Relaxed structures: CdInGaSe4

In CdInGaSe4, every Se atom was replaced by S or Te. Each began in the structure of CdInGaSe4, and the atoms and the lattice relaxed within its symmetry.

CdInGaSe4 (P222), relaxed in r2SCAN (VASP):
{"group": "P222", "cell": {"a": 5.509, "b": 5.833, "c": 6.04}, "sites": [["Cd", "1a", 0, 0, 0], ["Ga", "1f", 0.5, 0, 0.5], ["In", "1g", 0, 0.5, 0.5], ["Se", "4u", 0.2884, 0.2575, 0.2488]]}

CdInGaSe4 (P222), relaxed in LDA (GPAW):
{"group": "P222", "cell": {"a": 5.442, "b": 5.698, "c": 5.815}, "sites": [["Cd", "1a", 0, 0, 0], ["Ga", "1f", 0.5, 0, 0.5], ["In", "1g", 0, 0.5, 0.5], ["Se", "4u", 0.2925, 0.2644, 0.2381]]}

CdInGaSe4 (P222), relaxed in PBEsol+D3(BJ) (SIESTA):
{"group": "P222", "cell": {"a": 5.461, "b": 5.709, "c": 5.755}, "sites": [["Cd", "1a", 0, 0, 0], ["Ga", "1f", 0.5, 0, 0.5], ["In", "1g", 0, 0.5, 0.5], ["Se", "4u", 0.2985, 0.2687, 0.2317]]}

CdInGaS4 (P222), relaxed in PBEsol (VASP):
{"group": "P222", "cell": {"a": 5.16, "b": 5.562, "c": 5.771}, "sites": [["Cd", "1a", 0, 0, 0], ["Ga", "1f", 0.5, 0, 0.5], ["In", "1g", 0, 0.5, 0.5], ["S", "4u", 0.2891, 0.2551, 0.2517]]}

CdInGaS4 (P222), relaxed in PBEsol+D3(BJ) (SIESTA):
{"group": "P222", "cell": {"a": 5.16, "b": 5.484, "c": 5.584}, "sites": [["Cd", "1a", 0, 0, 0], ["Ga", "1f", 0.5, 0, 0.5], ["In", "1g", 0, 0.5, 0.5], ["S", "4u", 0.2968, 0.2635, 0.2396]]}

CdInGaTe4 (P222), relaxed in PBEsol (VASP):
{"group": "P222", "cell": {"a": 5.984, "b": 6.187, "c": 6.264}, "sites": [["Cd", "1a", 0, 0, 0], ["Ga", "1f", 0.5, 0, 0.5], ["In", "1g", 0, 0.5, 0.5], ["Te", "4u", 0.2905, 0.2649, 0.2345]]}

CdInGaTe4 (P222), relaxed in LDA (GPAW):
{"group": "P222", "cell": {"a": 5.924, "b": 6.095, "c": 6.149}, "sites": [["Cd", "1a", 0, 0, 0], ["Ga", "1f", 0.5, 0, 0.5], ["In", "1g", 0, 0.5, 0.5], ["Te", "4u", 0.29, 0.2662, 0.2318]]}

CdInGaTe4 (P222), relaxed in PBEsol+D3(BJ) (SIESTA):
{"group": "P222", "cell": {"a": 5.988, "b": 6.062, "c": 6.065}, "sites": [["Cd", "1a", 0, 0, 0], ["Ga", "1e", 0.5, 0.5, 0], ["In", "1g", 0, 0.5, 0.5], ["Te", "4u", 0.2945, 0.2244, 0.728]]}

CdInGaS4 (P222), held on the lattice of CdInGaSe4, relaxed in r2SCAN (VASP):
{"group": "P222", "cell": {"a": 5.509, "b": 5.833, "c": 6.04}, "sites": [["Cd", "1a", 0, 0, 0], ["Ga", "1f", 0.5, 0, 0.5], ["In", "1g", 0, 0.5, 0.5], ["S", "4u", 0.2727, 0.2411, 0.2694]]}

CdInGaS4 (P222), held on the lattice of CdInGaSe4, relaxed in PBEsol (VASP):
{"group": "P222", "cell": {"a": 5.476, "b": 5.781, "c": 5.937}, "sites": [["Cd", "1a", 0, 0, 0], ["Ga", "1f", 0.5, 0, 0.5], ["In", "1g", 0, 0.5, 0.5], ["S", "4u", 0.2754, 0.2439, 0.2643]]}

CdInGaS4 (P222), held on the lattice of CdInGaSe4, relaxed in PBEsol+D3(BJ) (SIESTA):
{"group": "P222", "cell": {"a": 5.462, "b": 5.708, "c": 5.754}, "sites": [["Cd", "1a", 0, 0, 0], ["Ga", "1f", 0.5, 0, 0.5], ["In", "1g", 0, 0.5, 0.5], ["S", "4u", 0.2832, 0.252, 0.2521]]}
